Relaxed structures: TiSi

In TiSi, every Ti atom was replaced by Nb or Hf. Each began in the structure of TiSi, and the atoms and the lattice relaxed within its symmetry.

TiSi (Cmcm), relaxed in rMS-RPBEl (VASP):
{"group": "Cmcm", "cell": {"a": 3.526, "b": 9.397, "c": 3.603}, "sites": [["Si", "4c", 0, 0.417, 0.75], ["Ti", "4c", 0, 0.1448, 0.75]]}

NbSi (Cmcm), relaxed in rMS-RPBEl (VASP):
{"group": "Cmcm", "cell": {"a": 3.498, "b": 9.42, "c": 3.725}, "sites": [["Nb", "4c", 0, 0.1424, 0.75], ["Si", "4c", 0, 0.4202, 0.75]]}

HfSi (Cmcm), relaxed in rMS-RPBEl (VASP):
{"group": "Cmcm", "cell": {"a": 3.701, "b": 9.803, "c": 3.727}, "sites": [["Hf", "4c", 0, 0.1463, 0.75], ["Si", "4c", 0, 0.421, 0.75]]}

HfSi (Cmcm), held on the lattice of TiSi, relaxed in r2SCAN (our DFT code):
{"group": "Cmcm", "cell": {"a": 3.51, "b": 9.36, "c": 3.592}, "sites": [["Hf", "4c", 0, 0.147, 0.75], ["Si", "4c", 0, 0.4222, 0.75]]}

HfSi (Cmcm), held on the lattice of TiSi, relaxed in PBEsol (our DFT code):
{"group": "Cmcm", "cell": {"a": 3.477, "b": 9.323, "c": 3.581}, "sites": [["Hf", "4c", 0, 0.1473, 0.75], ["Si", "4c", 0, 0.4218, 0.75]]}

HfSi (Cmcm), held on the lattice of TiSi, relaxed in rMS-RPBEl (VASP):
{"group": "Cmcm", "cell": {"a": 3.527, "b": 9.397, "c": 3.603}, "sites": [["Hf", "4c", 0, 0.1472, 0.75], ["Si", "4c", 0, 0.4219, 0.75]]}
